Relaxed structures: Sc3InAlN5

In Sc3InAlN5, one Al atom in 4 was replaced by Co or Hg. All runs used one cell of 40 atoms, in which the atoms and the lattice relaxed.

Sc3InAlN5 (R3m), relaxed in LDA (VASP):
{"group": "R3m", "cell": {"a": 3.125, "c": 37.792}, "sites": [["Al", "3a", 0, 0, 0.4003], ["In", "3a", 0, 0, 0.6009], ["N", "3a", 0, 0, 0.0964], ["N", "3a", 0, 0, 0.304], ["N", "3a", 0, 0, 0.4976], ["N", "3a", 0, 0, 0.7042], ["N", "3a", 0, 0, 0.8979], ["Sc", "3a", 0, 0, 0.0036], ["Sc", "3a", 0, 0, 0.1984], ["Sc", "3a", 0, 0, 0.7968]]}

Co substituting for Al in Sc3InAlN5 (R3m), 1 in 4, relaxed in LDA (VASP):
{"group": "R3m", "cell": {"a": 6.246, "c": 37.49}, "sites": [["Al", "9b", 0.0003, 0.5002, 0.5997], ["Co", "3a", 0, 0, 0.5995], ["In", "3a", 0, 0, 0.3986], ["In", "9b", 0.0005, 0.5002, 0.399], ["N", "3a", 0, 0, 0.1021], ["N", "3a", 0, 0, 0.2958], ["N", "3a", 0, 0, 0.503], ["N", "3a", 0, 0, 0.6955], ["N", "3a", 0, 0, 0.9036], ["N", "9b", 0.0007, 0.5003, 0.9047], ["N", "9b", 0.0007, 0.5004, 0.6954], ["N", "9b", 0.1667, 0.3335, 0.4355], ["N", "9b", 0.1672, 0.3343, 0.6281], ["N", "9b", 0.1674, 0.3349, 0.8363], ["Sc", "3a", 0, 0, 0.2031], ["Sc", "3a", 0, 0, 0.8024], ["Sc", "3a", 0, 0, 0.9967], ["Sc", "9b", 0.0035, 0.5018, 0.2044], ["Sc", "9b", 0.1668, 0.3336, 0.1352], ["Sc", "9b", 0.1683, 0.3367, 0.3284]]}

Hg substituting for Al in Sc3InAlN5 (R3m), 1 in 4, spin-polarized, relaxed in LDA (VASP):
{"group": "R3m", "cell": {"a": 6.317, "c": 37.906}, "sites": [["Al", "9b", 0.1671, 0.3342, 0.7336], ["Hg", "3a", 0, 0, 0.4003], ["In", "3a", 0, 0, 0.6006], ["In", "9b", 0.1673, 0.3346, 0.9339], ["N", "3a", 0, 0, 0.0973], ["N", "3a", 0, 0, 0.3045], ["N", "3a", 0, 0, 0.4973], ["N", "3a", 0, 0, 0.7033], ["N", "3a", 0, 0, 0.8977], ["N", "9b", 0.0001, 0.5, 0.898], ["N", "9b", 0.0036, 0.5018, 0.303], ["N", "9b", 0.028, 0.514, 0.7024], ["N", "9b", 0.1681, 0.3362, 0.8319], ["N", "9b", 0.1801, 0.3602, 0.4315], ["Sc", "3a", 0, 0, 0.0005], ["Sc", "3a", 0, 0, 0.1984], ["Sc", "3a", 0, 0, 0.7992], ["Sc", "9b", 0.0002, 0.5001, 0.797], ["Sc", "9b", 0.0004, 0.5002, 0.1988], ["Sc", "9b", 0.1668, 0.3336, 0.337]]}
